TiMoP2 (Imm2)

The starting structure is that of NbP (I4_1md), with Nb replaced by equal parts of Ti and Mo in one ordered arrangement.

We optimised the atoms and lattice with plane-wave PBE in VASP, keeping the symmetry. For comparison we relaxed it with the machine-learned potential SevenNet-l3i5.

Computing times, on virtual CPUs of a shared server
Method | k-points | One run
PBE (VASP) | 12×12×12 | 94 s on 1 CPU
SevenNet-l3i5 | n/a | under 1 s on 1 CPU
One run is the wall time to compute the 4-atom cell from scratch, at fixed geometry with those k-points, plus any analysis of its bands, orbitals and charges, which differs between methods.

The density of states is a broadened average over interpolated bands, and can be 20% or more from the value at the Fermi level itself. The orbitals' densities at the program's own Fermi level add up to more than the PBE density of states. Two such values in three are over 10% too low, and some by half. The formation energy's elemental references include orthorhombic P. The Fermi velocity is from interpolated bands, which at times puts it 10 to 20% too low.

Property | PBE | SevenNet-l3i5
Formation energy (eV/atom) | −0.931 | −0.967
Volume per atom (Å³) | 14.80 | 14.86
Bulk modulus (GPa) | 178 | 165
Density of states at E_F (states/eV per atom) | 0.21 | n/a
Shear modulus (GPa) | 105 | 72
Debye temperature from elasticity (K) | 573 | 478
Highest phonon at Γ (cm⁻¹) | 405 | 375
Mean Fermi velocity (10⁵ m/s) | 2.9 | n/a

It has no band gap in PBE, and the states at the Fermi level are mainly Mo d and Ti d.

At 0 K, PBE finds no imaginary vibration at the zone centre, though SevenNet-l3i5 finds it unstable, with imaginary vibration in a supercell of 16 atoms (down to 30i cm⁻¹).

The crystal is orthorhombic (Imm2). Its primitive cell in JSON:
{"lattice_angstrom": [[-3.2075, 0.0, 0.0], [0.0, 3.3112, 0.0], [1.6037, -1.6556, -5.5737]], "species": ["P", "P", "Ti", "Mo"], "fractional": [[0.9159, 0.9159, 0.8318], [0.1682, 0.6682, 0.3364], [0.7484, 0.2484, 0.4968], [0.5022, 0.5022, 0.0044]]}